Relaxed structures: Ni2GeSi

Biaxial strain was applied to Ni2GeSi in the (001) plane. Positive strain is tensile. Indices refer to the conventional cell of the ordered crystal (Pmc21). The atoms and the rest of the lattice relaxed, so that the only stress is the imposed one.

Ni2GeSi (Pmc21), -3% biaxial strain in the (001) plane, relaxed in PBEsol:
{"group": "Pmc2_1", "cell": {"a": 3.321, "b": 5.456, "c": 5.371}, "sites": [["Ge", "2b", 0.5, 0.163, 0.8181], ["Ni", "2a", 0, 0.0699, 0.5072], ["Ni", "2b", 0.5, 0.4373, 0.4898], ["Si", "2a", 0, 0.3377, 0.1849]]}

Ni2GeSi (Pmc21), -1.5% biaxial strain in the (001) plane, relaxed in PBEsol:
{"group": "Pmc2_1", "cell": {"a": 3.372, "b": 5.54, "c": 5.271}, "sites": [["Ge", "2b", 0.5, 0.1623, 0.8183], ["Ni", "2a", 0, 0.0679, 0.5065], ["Ni", "2b", 0.5, 0.4389, 0.4898], ["Si", "2a", 0, 0.3393, 0.1854]]}

Ni2GeSi (Pmc21), +1.5% biaxial strain in the (001) plane, relaxed in PBEsol:
{"group": "Pmc2_1", "cell": {"a": 3.475, "b": 5.709, "c": 5.11}, "sites": [["Ge", "2b", 0.5, 0.1613, 0.8171], ["Ni", "2a", 0, 0.063, 0.5049], ["Ni", "2b", 0.5, 0.4433, 0.49], ["Si", "2a", 0, 0.3419, 0.1879]]}

Ni2GeSi (Pmc21), +3% biaxial strain in the (001) plane, relaxed in PBEsol:
{"group": "Pmc2_1", "cell": {"a": 3.526, "b": 5.793, "c": 5.043}, "sites": [["Ge", "2b", 0.5, 0.1609, 0.8155], ["Ni", "2a", 0, 0.0598, 0.5041], ["Ni", "2b", 0.5, 0.4462, 0.4902], ["Si", "2a", 0, 0.343, 0.1902]]}

Ni2GeSi (Pmc21), +3% biaxial strain in the (001) plane, other dimensions held, relaxed in PBEsol:
{"group": "Pmc2_1", "cell": {"a": 3.526, "b": 5.793, "c": 5.176}, "sites": [["Ge", "2b", 0.5, 0.1616, 0.8142], ["Ni", "2a", 0, 0.0605, 0.5031], ["Ni", "2b", 0.5, 0.446, 0.4918], ["Si", "2a", 0, 0.3415, 0.191]]}
